Crystal record: TiAlN2 (R3m)

This crystal was derived from GaAlBi2 (P-4m2; itself made from GaBi by substitution) by replacing Bi by N, then rearranging the Al and Ga atoms into a pattern of space group R3m, then replacing Ga by Ti.

Method
We optimised the atoms and lattice with plane-wave PBE in VASP, keeping the symmetry. For comparison we relaxed it with the machine-learned potential PET-MAD-S 1.6.

Computing times, on virtual CPUs of a shared server
Method | k-points | One run
PBE (VASP) | 12×12×12 | 85 s on 1 CPU
PET-MAD-S 1.6 | n/a | under 1 s on 1 CPU
One run is the wall time to compute the 4-atom cell from scratch, at fixed geometry with those k-points, plus any analysis of its bands, orbitals and charges, which differs between methods.

The density of states is a broadened average over interpolated bands, and can be 20% or more from the value at the Fermi level itself. The Fermi velocity is from interpolated bands, which at times puts it 10 to 20% too low.

Properties
Property | PBE | PET-MAD-S 1.6
Formation energy (eV/atom) | −1.274 | −1.513
Volume per atom (Å³) | 11.47 | 11.28
Bulk modulus (GPa) | n/a | 195
Density of states at E_F (states/eV per atom) | 0.48 | n/a
Highest phonon at Γ (cm⁻¹) | 649 | 750
Mean Fermi velocity (10⁵ m/s) | 2.4 | n/a

It has no band gap in PBE, and the states at the Fermi level are mainly Ti d.

Experiment
A sample of this composition has been made, with a cell that fits Fm-3m (Rafaja et al., 2011).

Stability
At 0 K, PBE finds no imaginary vibration at the zone centre.

Structure
Trigonal, R3m (No. 160, hexagonal axes), with a = 3.168 Å, c = 15.835 Å
Al 3a (0, 0, 0.0018)
Ti 3a (0, 0, 0.4988)
N 3a (0, 0, 0.8792), 3a (0, 0, 0.3701)